Relaxed structures: TiAlN2

In TiAlN2, a fraction x of the Ti atoms was replaced by In. Every composition used one cell of 16 atoms with 4 of these sites, and the atoms and the lattice relaxed.

TiAlN2 (P3m1), relaxed in PBEsol (VASP):
{"group": "P3m1", "cell": {"a": 3.156, "c": 5.225}, "sites": [["Al", "1a", 0, 0, 0.0002], ["N", "1a", 0, 0, 0.6334], ["N", "1b", "1/3", "2/3", 0.1059], ["Ti", "1b", "1/3", "2/3", 0.497]]}

Ti3InAl4N8 (P3m1), spin-polarized, relaxed in r2SCAN (VASP):
{"group": "P3m1", "cell": {"a": 6.375, "c": 5.348}, "sites": [["Al", "1c", "2/3", "1/3", 0.0142], ["Al", "3d", 0.1639, 0.3278, 0.9931], ["In", "1b", "1/3", "2/3", 0.4779], ["N", "1b", "1/3", "2/3", 0.071], ["N", "1c", "2/3", "1/3", 0.6587], ["N", "3d", 0.1547, 0.3094, 0.6395], ["N", "3d", 0.331, 0.1655, 0.1097], ["Ti", "3d", 0.3443, 0.1721, 0.4989]]}

TiInAl2N4 (Pm), spin-polarized, relaxed in PBEsol (VASP):
{"group": "Pm", "cell": {"a": 5.395, "b": 3.225, "c": 5.579, "beta": 90.03}, "sites": [["Al", "1a", 0.991, 0, 0.9956], ["Al", "1b", 0.0049, 0.5, 0.5068], ["In", "1b", 0.4833, 0.5, 0.1703], ["N", "1a", 0.1183, 0, 0.6683], ["N", "1a", 0.6418, 0, 0.9741], ["N", "1b", 0.0786, 0.5, 0.167], ["N", "1b", 0.6514, 0.5, 0.5252], ["Ti", "1a", 0.5034, 0, 0.6595]]}

TiInAl2N4 (Pm), spin-polarized, relaxed in r2SCAN (VASP):
{"group": "Pm", "cell": {"a": 5.411, "b": 3.228, "c": 5.592, "beta": 90.36}, "sites": [["Al", "1a", 0.9931, 0, 0.996], ["Al", "1b", 0.0013, 0.5, 0.507], ["In", "1b", 0.4858, 0.5, 0.1676], ["N", "1a", 0.1116, 0, 0.6687], ["N", "1a", 0.6464, 0, 0.9769], ["N", "1b", 0.0823, 0.5, 0.1684], ["N", "1b", 0.6498, 0.5, 0.5188], ["Ti", "1a", 0.5026, 0, 0.6633]]}

TiIn3Al4N8 (P3m1), relaxed in r2SCAN (VASP):
{"group": "P3m1", "cell": {"a": 6.536, "c": 5.452}, "sites": [["Al", "1c", "2/3", "1/3", 0.9794], ["Al", "3d", 0.1683, 0.3366, 0.0011], ["In", "3d", 0.3244, 0.1622, 0.4869], ["N", "1b", "1/3", "2/3", 0.1343], ["N", "1c", "2/3", "1/3", 0.6367], ["N", "3d", 0.1815, 0.3631, 0.6566], ["N", "3d", 0.3346, 0.1673, 0.0823], ["Ti", "1b", "1/3", "2/3", 0.5143]]}

InAlN2 (P3m1), relaxed in PBEsol (VASP):
{"group": "P3m1", "cell": {"a": 3.307, "c": 5.449}, "sites": [["Al", "1a", 0, 0, 0.995], ["In", "1b", "1/3", "2/3", 0.4942], ["N", "1a", 0, 0, 0.6525], ["N", "1b", "1/3", "2/3", 0.0948]]}
